Relaxed structures: TaSnS2

In TaSnS2, every Sn atom was replaced by Li, In or Pb. Each began in the structure of TaSnS2, and the atoms and the lattice relaxed within its symmetry.

TaSnS2 (P63/mmc), relaxed in PBE (our DFT code):
{"group": "P6_3/mmc", "cell": {"a": 3.336, "c": 17.684}, "sites": [["S", "4e", 0, 0, 0.1616], ["Sn", "2a", 0, 0, 0], ["Ta", "2c", "1/3", "2/3", 0.25]]}

TaSnS2 (P63/mmc), relaxed in PBEsol (SIESTA):
{"group": "P6_3/mmc", "cell": {"a": 3.287, "c": 17.502}, "sites": [["S", "4e", 0, 0, 0.161], ["Sn", "2a", 0, 0, 0], ["Ta", "2c", "1/3", "2/3", 0.25]]}

TaLiS2 (P63/mmc), unstable to distortion according to a learned potential, relaxed in PBE (our DFT code):
{"group": "P6_3/mmc", "cell": {"a": 3.379, "c": 15.24}, "sites": [["Li", "2a", 0, 0, 0], ["S", "4e", 0, 0, 0.1481], ["Ta", "2c", "1/3", "2/3", 0.25]]}

TaInS2 (P63/mmc), relaxed in PBE (our DFT code):
{"group": "P6_3/mmc", "cell": {"a": 3.336, "c": 17.913}, "sites": [["In", "2a", 0, 0, 0], ["S", "4e", 0, 0, 0.1631], ["Ta", "2c", "1/3", "2/3", 0.25]]}

TaPbS2 (P63/mmc), relaxed in PBE (our DFT code):
{"group": "P6_3/mmc", "cell": {"a": 3.38, "c": 18.045}, "sites": [["Pb", "2a", 0, 0, 0], ["S", "4e", 0, 0, 0.1645], ["Ta", "2c", "1/3", "2/3", 0.25]]}
